Relaxed structures: Ba2OTe

Superlattices of Ba2OTe and Sr2OTe were built with (110) interfaces. Each has n planes of Ba and then n of Sr, and n was varied. Each stands free: its atoms and lattice relaxed, so the two kinds of layer share one in-plane lattice. The two pure crystals are given unstrained, in the same structure.

BaSrOTe (P4/nmm), 1 + 1 superlattice, relaxed in PBEsol (VASP):
{"group": "P4/nmm", "origin": 2, "cell": {"a": 4.848, "c": 9.771}, "sites": [["Ba", "2c", 0.25, 0.25, 0.3281], ["O", "2c", 0.25, 0.25, 0.0775], ["Sr", "2a", 0.25, 0.75, 0], ["Te", "2c", 0.25, 0.25, 0.7068]]}

BaSrOTe (P4/nmm), 1 + 1 superlattice, relaxed in r2SCAN (VASP):
{"group": "P4/nmm", "origin": 2, "cell": {"a": 4.905, "c": 9.918}, "sites": [["Ba", "2c", 0.25, 0.25, 0.3269], ["O", "2c", 0.25, 0.25, 0.0764], ["Sr", "2a", 0.25, 0.75, 0], ["Te", "2c", 0.25, 0.25, 0.705]]}

BaSrOTe (P4/nmm), 1 + 1 superlattice, relaxed in GAM (VASP):
{"group": "P4/nmm", "origin": 2, "cell": {"a": 4.978, "c": 10.179}, "sites": [["Ba", "2c", 0.25, 0.25, 0.3232], ["O", "2c", 0.25, 0.25, 0.0743], ["Sr", "2a", 0.25, 0.75, 0], ["Te", "2c", 0.25, 0.25, 0.6983]]}

BaSrOTe (Pma2), 2 + 2 superlattice, relaxed in PBEsol (VASP):
{"group": "Pma2", "cell": {"a": 6.881, "b": 9.678, "c": 6.905}, "sites": [["Ba", "2a", 0, 0, 0.5001], ["Ba", "2c", 0.25, 0.663, 0.2438], ["O", "2c", 0.25, 0.0869, 0.7653], ["O", "2c", 0.25, 0.9146, 0.2347], ["Sr", "2a", 0, 0, 0.0009], ["Sr", "2c", 0.25, 0.3278, 0.756], ["Te", "2c", 0.25, 0.2951, 0.254], ["Te", "2c", 0.25, 0.6903, 0.7453]]}

BaSrOTe (Pma2), 2 + 2 superlattice, relaxed in r2SCAN (VASP):
{"group": "Pma2", "cell": {"a": 6.966, "b": 9.815, "c": 6.989}, "sites": [["Ba", "2a", 0, 0, 0.5], ["Ba", "2c", 0.25, 0.6643, 0.2438], ["O", "2c", 0.25, 0.0864, 0.7658], ["O", "2c", 0.25, 0.9158, 0.2339], ["Sr", "2a", 0, 0, 0.0008], ["Sr", "2c", 0.25, 0.3263, 0.7564], ["Te", "2c", 0.25, 0.2969, 0.2539], ["Te", "2c", 0.25, 0.6883, 0.7455]]}

BaSrOTe (Pma2), 2 + 2 superlattice, relaxed in GAM (VASP):
{"group": "Pma2", "cell": {"a": 7.084, "b": 10.037, "c": 7.108}, "sites": [["Ba", "2a", 0, 0, 0.4995], ["Ba", "2c", 0.25, 0.6677, 0.2431], ["O", "2c", 0.25, 0.0846, 0.7656], ["O", "2c", 0.25, 0.9177, 0.234], ["Sr", "2a", 0, 0, 0.0008], ["Sr", "2c", 0.25, 0.3221, 0.7574], ["Te", "2c", 0.25, 0.3019, 0.2543], ["Te", "2c", 0.25, 0.6838, 0.7453]]}

Sr2OTe (P4/nmm), relaxed in HSE06 (VASP):
{"group": "P4/nmm", "origin": 2, "cell": {"a": 4.784, "c": 9.538}, "sites": [["O", "2c", 0.25, 0.25, 0.9181], ["Sr", "2a", 0.25, 0.75, 0], ["Sr", "2c", 0.25, 0.25, 0.6704], ["Te", "2c", 0.25, 0.25, 0.3094]]}

Sr2OTe (P4/nmm), relaxed in PBEsol (VASP):
{"group": "P4/nmm", "origin": 2, "cell": {"a": 4.743, "c": 9.421}, "sites": [["O", "2c", 0.25, 0.25, 0.9172], ["Sr", "2a", 0.25, 0.75, 0], ["Sr", "2c", 0.25, 0.25, 0.6684], ["Te", "2c", 0.25, 0.25, 0.3067]]}

Sr2OTe (P4/nmm), relaxed in GAM (VASP):
{"group": "P4/nmm", "origin": 2, "cell": {"a": 4.863, "c": 9.76}, "sites": [["O", "2c", 0.25, 0.25, 0.9195], ["Sr", "2a", 0.25, 0.75, 0], ["Sr", "2c", 0.25, 0.25, 0.6734], ["Te", "2c", 0.25, 0.25, 0.3134]]}
